Relaxed structures: Ga2SeS

In Ga2SeS, one Ga atom in 16 (next to 1 Ga and 3 Se) was replaced by Si, Cd or Sn. All runs used one cell of 32 atoms, in which the atoms and the lattice relaxed.

Si substituting for Ga (next to 1 Ga and 3 Se) in Ga2SeS (P-6m2), 1 in 16, spin-polarized, relaxed in PBE+D3(BJ) (GPAW):
{"group": "P3m1", "cell": {"a": 7.406, "c": 15.528}, "sites": [["Ga", "1a", 0, 0, 0.5744], ["Ga", "1c", "2/3", "1/3", 0.0794], ["Ga", "1c", "2/3", "1/3", 0.9212], ["Ga", "3d", 0.0074, 0.5037, 0.5795], ["Ga", "3d", 0.0134, 0.5067, 0.4222], ["Ga", "3d", 0.1666, 0.3332, 0.9212], ["Ga", "3d", 0.1667, 0.3335, 0.0799], ["S", "1a", 0, 0, 0.1475], ["S", "1a", 0, 0, 0.8535], ["S", "3d", 0.0002, 0.5001, 0.8534], ["S", "3d", 0.5002, 0.0005, 0.1478], ["Se", "1b", "1/3", "2/3", 0.3357], ["Se", "1b", "1/3", "2/3", 0.6627], ["Se", "3d", 0.3274, 0.1637, 0.3454], ["Se", "3d", 0.3315, 0.1658, 0.6541], ["Si", "1a", 0, 0, 0.4152]]}

Sn substituting for Ga (next to 1 Ga and 3 Se) in Ga2SeS (P-6m2), 1 in 16, spin-polarized, relaxed in PBE+D3(BJ) (GPAW):
{"group": "P3m1", "cell": {"a": 7.434, "c": 15.619}, "sites": [["Ga", "1a", 0, 0, 0.5969], ["Ga", "1c", "2/3", "1/3", 0.0782], ["Ga", "1c", "2/3", "1/3", 0.9207], ["Ga", "3d", 0.0016, 0.5008, 0.4203], ["Ga", "3d", 0.0018, 0.5009, 0.5771], ["Ga", "3d", 0.1662, 0.3325, 0.0785], ["Ga", "3d", 0.1664, 0.3327, 0.921], ["S", "1a", 0, 0, 0.146], ["S", "1a", 0, 0, 0.8536], ["S", "3d", 0.0002, 0.5001, 0.1452], ["S", "3d", 0.0008, 0.5004, 0.8542], ["Se", "1b", "1/3", "2/3", 0.3418], ["Se", "1b", "1/3", "2/3", 0.6556], ["Se", "3d", 0.3456, 0.1728, 0.3373], ["Se", "3d", 0.3459, 0.173, 0.6599], ["Sn", "1a", 0, 0, 0.4265]]}
